Orthorhombic WTiSe4 from first principles

The starting structure is that of TiO2 (P4_2/mnm), with O replaced by Se and half of the Ti replaced by W in one ordered arrangement.

The geometry is from r2SCAN (VASP, 450 eV cutoff) under symmetry constraints. Single-point runs followed with the hybrid HSE06 (VASP) and RPA@r2SCAN (VASP). Values from PBEsol (VASP) follow a separate relaxation.

Computing times, on virtual CPUs of a shared Intel Xeon server
Method | k-points | One run
r2SCAN (VASP) | 7×7×12 | not given
r2SCAN (GPAW) | 7×7×12 | 2.8 min on 8 CPUs
PBEsol (VASP) | 7×7×12 | not given
r2SCAN+rVV10 (VASP) | 7×7×12 | not given
OFR2 (VASP) | 7×7×12 | not given
HSE06 (VASP) | 6×6×10 | not given
RPA@r2SCAN (VASP) | n/a | not given
PBEsol+DMFT (w2dynamics) | 10×6×6 | not given
One run is the wall time to compute the 6-atom cell from scratch, at fixed geometry with those k-points, plus any analysis of its bands, orbitals and charges, which differs between methods. HSE06 (VASP) takes its exact exchange from every second k-point along each axis. The RPA's time for a cell covers about twenty starts of its program, on the primitive cell and several k-meshes, which count as one run. DMFT's k-points and times are for primitive cells, which can have fewer atoms, and one run covers its bands and all the iterations of its loop.

A machine-learned potential finds that this structure, once disturbed, distorts and gains at least 62 meV per atom. The RPA's numerical error is about 5 meV per atom in a crystal with a clear gap and 15 in one without, or at times three times that, so it doesn't resolve smaller differences. HSE06 tends to make a metal's bands too wide and its moments too large, so a GGA is often nearer to measurement. The density of states is a broadened average over interpolated bands, and can be 20% or more from the value at the Fermi level itself.

Orthorhombic, Cmmm (No. 65), with a = 8.644 Å, b = 8.838 Å, c = 3.473 Å
Ti 2b (0, 1/2, 0)
Se 4h (0.294, 0, 1/2), 4i (0, 0.203, 0)
W 2d (0, 0, 1/2)

Method | Formation energy (eV/atom) | Volume per atom (Å³) | Density of states at E_F (states/eV per atom)
r2SCAN | −0.625 | 22.11 | 0.73
HSE06 | n/a | n/a | 0.54
PBEsol | −0.543 | 21.37 | 0.71
RPA@r2SCAN | −0.580 | n/a | n/a

It has no band gap in r2SCAN, and the states at the Fermi level are mainly W d, Ti d and Se p. It has none in HSE06 either. The tight-binding model GFN1-xTB disagrees on the density of states at E_F, giving 1.44 states/eV per atom. The hybrid HSE12 in the program VASP has no result, as it failed a test of convergence. Dynamical mean-field theory (PBEsol+DMFT in w2dynamics; U = 3.7 eV and J = 0.57 eV on Ti d; a static U of 3 eV on Se p) describes the paramagnet at 600 K. Such results depend on U and J, and some true Mott insulators stay metals. The paramagnet is a Fermi liquid. It has a mass enhancement of 1.1 and no large unscreened d moment.

At 0 K, the machine-learned potential PET-MAD-S 1.6 finds a vibration that is very soft or unstable.